Crystal record: Zr4SiGe7 (Cm)

This crystal was built from ZrSi2 (Cmcm) by replacing 87.5% of the Si by Ge in an ordered pattern.

How was it computed?
r2SCAN: meta-GGA DFT, gave the structure
PBEsol: plane-wave DFT, relaxed for itself
PET-MAD-S 1.6: machine-learned potential, relaxed for itself

Computing times, on virtual CPUs of a shared AMD EPYC server
Method | k-points | One run
r2SCAN | 6×6×4 | 2.1 min on 1 CPU
PBEsol | 6×6×4 | 84 s on 1 CPU
r2SCAN+SOC | 6×6×4 | 2.1 min on 4 CPUs
PET-MAD-S 1.6 | n/a | under 1 s on 1 CPU
One run is the wall time to compute the 12-atom cell from scratch, at fixed geometry with those k-points, plus any analysis of its bands, orbitals and charges, which differs between methods.

The density of states is a broadened average over interpolated bands, and can be 20% or more from the value at the Fermi level itself.

Where are the atoms?
The crystal is monoclinic (Cm). Its primitive cell in extended XYZ format, in Å:
12
Lattice="-3.7956 0.0004 3.7536 3.7956 -0.0004 3.7536 1.8971 7.606 0" pbc="T T T"
Ge 3.795 6.732 4.688
Ge -0.001 6.733 4.696
Ge 1.904 0.874 2.815
Ge -1.904 0.87 2.815
Ge -1.898 3.799 4.692
Ge 1.897 3.798 4.692
Ge 3.795 3.808 2.815
Si 0 3.807 2.815
Zr 0.001 1.638 0.952
Zr 0.001 1.638 4.678
Zr 1.884 5.97 2.815
Zr 1.909 5.969 6.569

What does the calculation predict?
Property | Method and value
Formation energy (eV/atom) | r2SCAN gives −0.628, PBEsol gives −0.704, PET-MAD-S 1.6 gives −0.628
Volume per atom (Å³) | r2SCAN gives 18.06, PBEsol gives 17.56, PET-MAD-S 1.6 gives 18.16
Bulk modulus (GPa) | PBEsol gives 121, PET-MAD-S 1.6 gives 105
Density of states within 0.4 eV of E_F (states/eV per atom) | r2SCAN gives 0.29, PBEsol gives 0.31

It has no band gap in r2SCAN, and the states at the Fermi level are mainly Zr d and Ge p.

What is known of its stability?
At 0 K, r2SCAN finds no imaginary vibration at the zone centre. Its r2SCAN energy of mixing from ZrSi2 and ZrGe2 in the Cmcm structure is +6 meV/atom.